Relaxed structures: BiSbSeTe2

Films of BiSbSeTe2 with (010) faces were cut to different thicknesses. Each has the bulk's composition, and bare surfaces. Indices refer to the conventional cell of the ordered crystal (Cm). On the hexagonal axes of the simpler crystal in which Se and Te aren't told apart, (010) is of the type {11-20}. The in-plane lattice was held at the bulk's, and all atoms relaxed.

BiSbSeTe2 (Cm), relaxed in PBE (VASP):
{"group": "Cm", "cell": {"a": 21.204, "b": 4.299, "c": 7.45, "beta": 97.1}, "sites": [["Bi", "2a", 0.0871, 0.5, 0.1892], ["Bi", "2a", 0.0956, 0, 0.7056], ["Sb", "2a", 0.4053, 0, 0.8141], ["Sb", "2a", 0.4062, 0.5, 0.2876], ["Se", "2a", 0.3348, 0, 0.1058], ["Se", "2a", 0.4954, 0.5, 0.0008], ["Te", "2a", 0.173, 0, 0.3889], ["Te", "2a", 0.1806, 0.5, 0.9002], ["Te", "2a", 0.3269, 0.5, 0.6092], ["Te", "2a", 0.4951, 0, 0.4986]]}

The (010) surface of BiSbSeTe2 (Cm), 4.2 Å film, relaxed in PBE (VASP):
20
Lattice="7.451 -0.0106 0 -2.6011 21.04 0 0 0 15.123" pbc="T T F"
Te -1.035 17.551 4.846
Bi 4.006 19.282 5.075
Te 3.693 0.189 5.201
Sb 0.709 2.019 5.645
Se 5.987 3.518 6.076
Te 2.739 17.407 6.813
Bi 0.241 19 6.932
Se 4.845 20.958 7.096
Sb 4.585 1.8 7.386
Te 2.205 3.417 7.557
Te 0.904 13.937 7.566
Sb 3.284 12.32 7.737
Se 6.145 10.438 8.027
Bi 1.542 8.48 8.191
Te 4.04 6.887 8.31
Se 4.686 14.038 9.048
Sb -0.592 12.539 9.478
Te 2.393 10.709 9.922
Bi 5.307 8.762 10.048
Te 0.266 7.031 10.277

The (010) surface of BiSbSeTe2 (Cm), 6.4 Å film, relaxed in PBE (VASP):
30
Lattice="7.451 -0.0106 0 -2.6011 21.04 0 0 0 17.2461" pbc="T T F"
Te 2.201 15.507 5.151
Sb 4.647 14.574 6.017
Te -1.557 17.103 6.111
Te 3.347 6.943 6.419
Bi 3.042 18.276 6.391
Te 0.71 20.596 6.362
Se 7.031 2.277 6.63
Bi 0.878 8.606 6.601
Se 5.746 10.626 6.649
Sb 2.116 2.211 7.167
Sb 5.666 1.266 8.623
Te 2.993 4.779 8.623
Te -0.372 6.801 8.623
Bi 4.635 8.721 8.623
Te 1.969 10.475 8.623
Sb -1.023 12.172 8.623
Se 4.117 13.73 8.623
Te 1.889 16.761 8.623
Bi -0.403 18.912 8.623
Se 4.231 19.929 8.623
Sb 2.116 2.211 10.079
Se 7.031 2.277 10.617
Bi 0.878 8.606 10.645
Se 5.746 10.626 10.597
Te 3.347 6.943 10.827
Bi 3.042 18.276 10.855
Te 0.71 20.596 10.885
Te -1.557 17.103 11.135
Sb 4.647 14.574 11.229
Te 2.201 15.507 12.095

The (010) surface of BiSbSeTe2 (Cm), 8.5 Å film, relaxed in PBE (VASP):
40
Lattice="7.451 -0.0106 0 -2.6011 21.04 0 0 0 19.3691" pbc="T T F"
Te 3.985 8.878 3.972
Bi 1.428 10.237 4.645
Se -1.256 12.05 5.278
Sb 3.326 13.598 5.429
Te 0.174 7.915 5.878
Te 1.112 15.401 5.856
Se 6.088 1.392 6.326
Bi 5.174 9.586 6.495
Sb -1.863 20.938 6.959
Te 2.376 11.478 7.143
Se 4.718 14.997 7.11
Sb -0.474 13.568 7.291
Te 2.262 2.16 7.48
Te 1.184 19.184 7.594
Te 3.932 6.865 7.844
Sb 4.612 0.753 8.357
Bi 1.439 8.222 8.879
Bi 3.919 17.668 8.917
Te 0.194 5.681 9.422
Se 4.869 20.245 9.454
Se 6.17 9.725 9.915
Te -1.107 16.201 9.947
Bi 5.219 7.148 10.452
Bi 0.139 18.742 10.49
Sb 3.311 11.273 11.012
Te 2.631 17.385 11.525
Te 2.485 8.664 11.775
Te 0.961 12.68 11.889
Sb 0.826 3.048 12.078
Te 3.677 0.958 12.226
Se 6.019 4.477 12.259
Sb -0.562 10.418 12.41
Bi 3.873 20.106 12.875
Se 4.787 11.912 13.043
Te 2.413 4.881 13.513
Te -1.126 18.435 13.491
Sb 4.626 3.078 13.94
Se 0.044 1.53 14.091
Bi 0.128 20.757 14.724
Te 2.684 19.397 15.398
